Relaxed structures: NbW3Se4Te4

Shear strain was applied to NbW3Se4Te4 between [010] and [100]. The strain is the decrease of the right angle between them, in hundredths of a radian. Indices refer to the conventional cell of the ordered crystal (Pm). Only the atoms relaxed in the strained cells.

NbW3Se4Te4 (Pm), +1.5% shear strain between [010] and [100], relaxed in PBE+D3(BJ) (VASP):
12
Lattice="0.0444 5.9331 0 3.4203 0.0257 0 0 -0.0037 -13.2098" pbc="T T T"
Se 3.426 1.983 -11.655
Se 1.738 4.939 -11.666
W 3.449 3.966 -10.053
W 1.716 0.976 -10.041
Te 3.426 1.993 -8.173
Te 1.738 4.929 -8.167
Te 1.725 0.981 -5.102
Se 0.041 4.005 -4.942
Nb 3.435 2.107 -3.249
W 1.749 4.89 -3.249
Se 0.042 4.005 -1.563
Te 1.724 0.982 -1.398

NbW3Se4Te4 (Pm), +3% shear strain between [010] and [100], relaxed in PBE+D3(BJ) (VASP):
12
Lattice="0.0889 5.9331 0 3.4203 0.0514 0 -0.0001 -0.0037 -13.2098" pbc="T T T"
Se 3.433 2.009 -11.655
Se 1.767 4.951 -11.666
W 3.477 3.991 -10.054
W 1.723 0.989 -10.042
Te 3.434 2.018 -8.174
Te 1.768 4.942 -8.169
Te 1.738 0.994 -5.099
Se 0.079 4.006 -4.943
Nb 0.031 2.086 -3.248
W 1.786 4.899 -3.248
Se 0.08 4.006 -1.56
Te 1.738 0.995 -1.401

NbW3Se4Te4 (Pm), +4.5% shear strain between [010] and [100], relaxed in PBE+D3(BJ) (VASP):
12
Lattice="0.1333 5.9331 0 3.4203 0.0771 0 -0.0001 -0.0037 -13.2098" pbc="T T T"
Se 3.44 2.035 -11.655
Se 1.796 4.965 -11.666
W 3.505 4.017 -10.055
W 1.729 1.002 -10.043
Te 3.442 2.044 -8.175
Te 1.796 4.955 -8.17
Te 1.752 1.006 -5.101
Se 0.119 4.005 -4.941
Nb 0.047 2.083 -3.247
W 1.824 4.915 -3.247
Se 0.119 4.005 -1.561
Te 1.751 1.007 -1.398
